Tetragonal Pb4GeSTe4 from first principles

Pb4GeSTe4 was built from Pb4SnSTe4 (I4mm; itself made from PbTe by substitution) by replacing Sn by Ge.

We optimised the atoms and lattice with plane-wave r2SCAN in our DFT code, keeping the symmetry. We then ran the hybrid HSE06 (our DFT code) on the result. For comparison we relaxed it with PBEsol (our DFT code).

Computing times, on virtual CPUs of a shared Intel Xeon server
Method | k-points | One run
r2SCAN (our DFT code) | 7×7×7 | 2.7 min on 4 CPUs
r2SCAN (VASP) | 7×7×7 | not given
PBEsol (our DFT code) | 7×7×7 | 3.5 min on 4 CPUs
HSE06 (our DFT code) | 4×4×4 | 2.4 min on 4 CPUs
HISS (our DFT code) | 4×4×4 | 2.5 min on 4 CPUs
One run is the wall time to compute the 10-atom cell from scratch, at fixed geometry with those k-points, plus any analysis of its bands, orbitals and charges, which differs between methods.

A machine-learned potential finds that this structure, once disturbed, distorts and gains at least 15 meV per atom. Spin-orbit coupling is left out of the properties listed below, though the crystal holds Pb and Te. The formation energy's elemental references include the S8 molecule.

Property | Method and value
Band gap (eV) | r2SCAN gives 0.77, HSE06 gives 0.96, PBEsol gives 0.31
Formation energy (eV/atom) | r2SCAN gives −0.395, PBEsol gives −0.297
Volume per atom (Å³) | r2SCAN gives 32.87, PBEsol gives 30.87
Harmonic-mean electron mass (m_e) | r2SCAN gives 0.420

In r2SCAN the gap is indirect; the valence edge is mainly Te p and Pb s.

At 0 K, the machine-learned potential PET-OMat-S finds it unstable, with imaginary vibration at the zone centre (down to 73i cm⁻¹).

data_Pb4GeSTe4
_symmetry_space_group_name_H-M 'I4mm'
_symmetry_Int_Tables_number 107
_cell_length_a 4.497
_cell_length_b 4.497
_cell_length_c 32.507
_cell_angle_alpha 90
_cell_angle_beta 90
_cell_angle_gamma 90
loop_
_atom_site_label
_atom_site_fract_x
_atom_site_fract_y
_atom_site_fract_z
S1 0 0 0.3878
Ge1 0 0 0.3142
Te1 0 0 0.9942
Te2 0 0 0.5963
Te3 0 0 0.1985
Te4 0 0 0.8006
Pb1 0 0 0.104
Pb2 0 0 0.705
Pb3 0 0 0.8969
Pb4 0 0 0.5024